Relaxed structures: InGaNSb

Hydrostatic pressure was applied to InGaNSb. The atoms and the lattice relaxed at each pressure.

InGaNSb (P3m1), at 3 GPa, relaxed in r2SCAN (VASP):
{"group": "P3m1", "cell": {"a": 3.377, "c": 15.993}, "sites": [["Ga", "1c", "2/3", "1/3", 0.5926], ["Ga", "1c", "2/3", "1/3", 0.9371], ["In", "1a", 0, 0, 0.2764], ["In", "1a", 0, 0, 0.7639], ["N", "1a", 0, 0, 0.8979], ["N", "1c", "2/3", "1/3", 0.7104], ["Sb", "1a", 0, 0, 0.4787], ["Sb", "1c", "2/3", "1/3", 0.1032]]}

InGaNSb (P3m1), at 3 GPa, relaxed in PBEsol (VASP):
{"group": "P3m1", "cell": {"a": 3.289, "c": 16.214}, "sites": [["Ga", "1c", "2/3", "1/3", 0.5959], ["Ga", "1c", "2/3", "1/3", 0.9399], ["In", "1a", 0, 0, 0.2731], ["In", "1a", 0, 0, 0.7685], ["N", "1a", 0, 0, 0.9016], ["N", "1c", "2/3", "1/3", 0.7129], ["Sb", "1a", 0, 0, 0.4633], ["Sb", "1c", "2/3", "1/3", 0.1048]]}

InGaNSb (P3m1), at 6 GPa, relaxed in r2SCAN (VASP):
{"group": "P3m1", "cell": {"a": 3.275, "c": 16.155}, "sites": [["Ga", "1c", "2/3", "1/3", 0.5953], ["Ga", "1c", "2/3", "1/3", 0.9405], ["In", "1a", 0, 0, 0.2743], ["In", "1a", 0, 0, 0.7684], ["N", "1a", 0, 0, 0.9012], ["N", "1c", "2/3", "1/3", 0.7124], ["Sb", "1a", 0, 0, 0.4637], ["Sb", "1c", "2/3", "1/3", 0.1042]]}

InGaNSb (P3m1), at 6 GPa, relaxed in PBEsol (VASP):
{"group": "P3m1", "cell": {"a": 3.249, "c": 16.069}, "sites": [["Ga", "1c", "2/3", "1/3", 0.5946], ["Ga", "1c", "2/3", "1/3", 0.9415], ["In", "1a", 0, 0, 0.2734], ["In", "1a", 0, 0, 0.7691], ["N", "1a", 0, 0, 0.9026], ["N", "1c", "2/3", "1/3", 0.712], ["Sb", "1a", 0, 0, 0.4604], ["Sb", "1c", "2/3", "1/3", 0.1063]]}

InGaNSb (P3m1), at 12 GPa, relaxed in r2SCAN (VASP):
{"group": "P3m1", "cell": {"a": 3.207, "c": 15.917}, "sites": [["Ga", "1c", "2/3", "1/3", 0.5933], ["Ga", "1c", "2/3", "1/3", 0.9431], ["In", "1a", 0, 0, 0.2742], ["In", "1a", 0, 0, 0.7694], ["N", "1a", 0, 0, 0.9029], ["N", "1c", "2/3", "1/3", 0.7111], ["Sb", "1a", 0, 0, 0.4591], ["Sb", "1c", "2/3", "1/3", 0.1068]]}

InGaNSb (P3m1), at 12 GPa, relaxed in PBEsol (VASP):
{"group": "P3m1", "cell": {"a": 3.185, "c": 15.831}, "sites": [["Ga", "1c", "2/3", "1/3", 0.5926], ["Ga", "1c", "2/3", "1/3", 0.9439], ["In", "1a", 0, 0, 0.2737], ["In", "1a", 0, 0, 0.7699], ["N", "1a", 0, 0, 0.9038], ["N", "1c", "2/3", "1/3", 0.7104], ["Sb", "1a", 0, 0, 0.4574], ["Sb", "1c", "2/3", "1/3", 0.1084]]}
